Orthorhombic Au3GeS4 from first principles

This crystal was built from Ag3GeS4 (Pmn21) by replacing Ag by Au.

How was it computed?
r2SCAN: meta-GGA DFT (VASP), gave the structure
HSE06: hybrid DFT (VASP), at the r2SCAN geometry
PBEsol: plane-wave DFT (VASP), relaxed for itself

Computing times, on virtual CPUs of a shared AMD EPYC server
Method | k-points | One run
r2SCAN (VASP) | 4×5×5 | not given
r2SCAN (GPAW) | 4×5×5 | 20 min on 8 CPUs
PBEsol (VASP) | 4×5×5 | not given
r2SCAN-L (VASP) | 4×5×5 | not given
HSE06 (VASP) | 4×6×6 | not given
One run is the wall time to compute the 16-atom cell from scratch, at fixed geometry with those k-points, plus any analysis of its bands, orbitals and charges, which differs between methods. HSE06 (VASP) takes its exact exchange from every second k-point along each axis.

A machine-learned potential finds that this structure, once disturbed, distorts and gains at least 37 meV per atom. The formation energy's elemental references include the S8 molecule. HSE06 tends to make a metal's bands too wide and its moments too large, so a GGA is often nearer to measurement. The density of states is a broadened average over interpolated bands, and can be 20% or more from the value at the Fermi level itself.

Where are the atoms?
The crystal is orthorhombic (Pmn21). Its primitive cell in extended XYZ format, in Å:
16
Lattice="0 0 -7.728 0 6.4927 0 6.8758 0 0" pbc="T T T"
S 2.436 5.478 0
S 5.874 1.015 -3.864
S 5.461 1.367 0
S 2.023 5.125 -3.864
S 2.583 2.098 -1.897
S 6.021 4.395 -1.967
S 2.583 2.098 -5.831
S 6.021 4.395 -5.761
Ge 3.262 1.094 0
Ge 6.7 5.399 -3.864
Au 0.185 6.142 0
Au 3.622 0.351 -3.864
Au 3.693 4.374 -1.85
Au 0.255 2.118 -2.014
Au 3.693 4.374 -5.878
Au 0.255 2.118 -5.714

What does the calculation predict?
Property | r2SCAN | HSE06 | PBEsol
Formation energy (eV/atom) | −0.051 | n/a | −0.026
Volume per atom (Å³) | 21.56 | n/a | 20.82
Density of states within 0.4 eV of E_F (states/eV per atom) | 0.47 | 0.38 | 0.47

It has no band gap in r2SCAN, and the states at the Fermi level are mainly Au d and S p. It has none in HSE06 either. The machine-learned potential MACE-MPA-0 has no result, as it relaxes the crystal to another structure.